Relaxed structures: AgCrSeTe

Hydrostatic pressure was applied to AgCrSeTe. The atoms and the lattice relaxed at each pressure.

AgCrSeTe (R3m), at 2 GPa, spin-polarized, relaxed in PBEsol (VASP) (doubtful):
{"group": "R3m", "cell": {"a": 4.298, "c": 18.792}, "sites": [["Ag", "3a", 0, 0, 0.5187], ["Cr", "3a", 0, 0, 0.9919], ["Se", "3a", 0, 0, 0.8696], ["Te", "3a", 0, 0, 0.3699]]}

AgCrSeTe (R3m), at 4 GPa, spin-polarized, relaxed in PBEsol (VASP) (doubtful):
{"group": "R3m", "cell": {"a": 4.17, "c": 17.456}, "sites": [["Ag", "3a", 0, 0, 0.5637], ["Cr", "3a", 0, 0, 0.9769], ["Se", "3a", 0, 0, 0.8431], ["Te", "3a", 0, 0, 0.3663]]}

AgCrSeTe (R3m), at 8 GPa, spin-polarized, relaxed in PBEsol (VASP) (doubtful):
{"group": "R3m", "cell": {"a": 4.109, "c": 16.979}, "sites": [["Ag", "3a", 0, 0, 0.4356], ["Cr", "3a", 0, 0, 0.0228], ["Se", "3a", 0, 0, 0.1601], ["Te", "3a", 0, 0, 0.6314]]}
